Cubic LiNbRhIn from first principles

The starting structure is a calculated one from the Open Quantum Materials Database.

We optimised the atoms and lattice with plane-wave r2SCAN in VASP, keeping the symmetry. We then ran the hybrid HSE06 (VASP) on the result. For comparison we relaxed it with PBEsol (Quantum ESPRESSO).

Computing times, on virtual CPUs of a shared Intel Xeon server
Method | k-points | One run
r2SCAN (VASP) | 8×8×8 | not given
PBEsol (Quantum ESPRESSO) | 8×8×8 | 85 s on 1 CPU
rSCAN (GPAW) | 8×8×8 | not given
MS-B86bl (VASP) | 8×8×8 | not given
HSE06 (VASP) | 4×4×4 | not given
HSE12s (VASP) | 4×4×4 | not given
RPA@r2SCAN (VASP) | n/a | not given
PBEsol+DMFT (w2dynamics) | 16×16×16 | not given
One run is the wall time to compute the 4-atom cell from scratch, at fixed geometry with those k-points, plus any analysis of its bands, orbitals and charges, which differs between methods. The RPA's time for a cell covers about twenty starts of its program, on the primitive cell and several k-meshes, which count as one run. DMFT's k-points and times are for primitive cells, which can have fewer atoms, and one run covers its bands and all the iterations of its loop.

A mobility here is the drift mobility that phonons alone allow, with no impurities, defects or alloy disorder; a Hall mobility can be 0.6 to 2 times that. It is from the Boltzmann equation at the r2SCAN geometry, with bands fitted to a separate HSE06 run and spin–orbit coupling added. The phonons and couplings are PBEsol's, as the program for them takes no meta-GGA. The phonons are adjusted to match the speeds of sound and zone-centre vibrations of r2SCAN (VASP), and PBEsol's permittivity is lowered by a rule tuned to measured ones. In tests with r2SCAN the mobility was 0.7 to 1.2 times the highest measured one for the purest crystals (Si, Ge, GaAs and InP). Across 33 crystals this ratio was typically 1.3, as it was with PBEsol, and between 0.8 and 5 in four cases out of five. A change of under about 10% can be numerical.

The crystal is cubic (F-43m). Its primitive cell in extended XYZ format, in Å:
4
Lattice="0 3.1573 3.1573 3.1573 0 3.1573 3.1573 3.1573 0" pbc="T T T"
Li 0 0 0
Nb 4.736 4.736 4.736
Rh 3.157 3.157 3.157
In 1.579 1.579 1.579

Method | Band gap (eV) | Formation energy (eV/atom) | Volume per atom (Å³) | Electron mobility at 300 K (mean over directions), in cm²/(V s)
r2SCAN | 0.72 | −0.456 | 15.74 | 293
HSE06 | 1.11 | n/a | n/a | n/a
PBEsol | 0.56 | −0.394 | 15.38 | n/a

In r2SCAN the gap is indirect; the valence edge is mainly Rh d and In p; the conduction edge is mainly Nb d. Dynamical mean-field theory (PBEsol+DMFT in w2dynamics; U = 3 eV and J = 0.48 eV on Nb d; U = 4.5 eV and J = 0.67 eV on Rh d) describes the paramagnet at 600 K. Such results depend on U and J, and a gap is typically 0.6 eV off. The paramagnet is an insulator, whose states are 71% Nb and Rh d just below the gap and 91% just above. It has a gap of about 0.5 eV and no large unscreened d moment.

At 0 K, r2SCAN finds no imaginary vibration at the zone centre. The RPA's numerical error is about 5 meV per atom in a crystal with a clear gap and 15 in one without, or at times three times that, so it doesn't resolve smaller differences. In RPA@r2SCAN (VASP), at the r2SCAN geometry, this crystal's formation energy from the elements is −0.424 eV/atom.